Triclinic W2NbMo from first principles

W2NbMo was derived from WMo (P21/m) by replacing 50% of the Mo by Nb in an ordered pattern.

How was it computed?
r2SCAN: meta-GGA DFT (our DFT code), gave the structure
HSE06: hybrid DFT (our DFT code), relaxed for itself
PBEsol: plane-wave DFT (our DFT code), relaxed for itself
SevenNet-l3i5: machine-learned potential, relaxed for itself

Computing times, on virtual CPUs of a shared AMD EPYC server
Method | k-points | One run
r2SCAN (our DFT code) | 9×9×8 | 1.8 min on 2 CPUs
PBEsol (our DFT code) | 9×9×8 | 2.5 min on 1 CPU
OFR2 (VASP) | 9×9×8 | not given
r2SCAN+SOC (our DFT code) | 9×9×8 | 2.3 min on 6 CPUs
HSE06 (our DFT code) | 7×7×7 | 2 min on 8 CPUs
SevenNet-l3i5 | n/a | under 1 s on 1 CPU
One run is the wall time to compute the 8-atom cell from scratch, at fixed geometry with those k-points, plus any analysis of its bands, orbitals and charges, which differs between methods.

HSE06 tends to make a metal's bands too wide and its moments too large, so a GGA is often nearer to measurement. The density of states is a broadened average over interpolated bands, and can be 20% or more from the value at the Fermi level itself.

Where are the atoms?
The crystal is triclinic (P-1). Its primitive cell in POSCAR format:
W2NbMo
1.0
2.7609 4.5191 -0.0049
2.7545 -4.5152 0.0001
-1.8506 0.0016 -5.2194
Nb Mo W
2 2 4
Direct
0.0007 0.7474 0.1254
0.4993 0.7526 0.8746
0.4984 0.251 0.126
0.0016 0.249 0.874
0.998 0.7514 0.6229
0.5009 0.248 0.623
0.502 0.7486 0.3771
0.9991 0.252 0.377

What does the calculation predict?
Property | r2SCAN | HSE06 | PBEsol | SevenNet-l3i5
Formation energy (eV/atom) | −0.070 | −0.079 | −0.074 | −0.075
Volume per atom (Å³) | 16.26 | 16.12 | 15.97 | 16.50
Bulk modulus (GPa) | n/a | n/a | 277 | 259
Density of states within 0.4 eV of E_F (states/eV per atom) | 0.42 | 0.33 | 0.45 | n/a
Shear modulus (GPa) | n/a | n/a | 125 | 64
Debye temperature from elasticity (K) | n/a | n/a | 389 | 282

It has no band gap in r2SCAN. It has none in HSE06 either.

What is known of its stability?
At 0 K, r2SCAN finds no imaginary vibration at the zone centre. Its r2SCAN energy of mixing from WMo and WNb in the P21/m structure is −48 meV/atom.